Relaxed structures: Pt5InAs

One point defect at a time was put into Pt5InAs: Pt-on-As antisite; As-on-In antisite. The perfect cell has 28 atoms. Its lattice was held, and the atoms relaxed.

A neutral As-on-In antisite in Pt5InAs (P4/mmm), 28-atom cell, relaxed in PBE (VASP):
{"group": "I4/mmm", "cell": {"a": 8.118, "c": 14.308}, "sites": [["As", "2a", 0, 0, 0], ["As", "8f", 0.25, 0.25, 0.25], ["In", "2b", 0, 0, 0.5], ["In", "4c", 0, 0.5, 0], ["Pt", "8h", 0.2497, 0.2497, 0.5], ["Pt", "16n", 0, 0.2477, 0.1416], ["Pt", "16n", 0, 0.2511, 0.357]]}
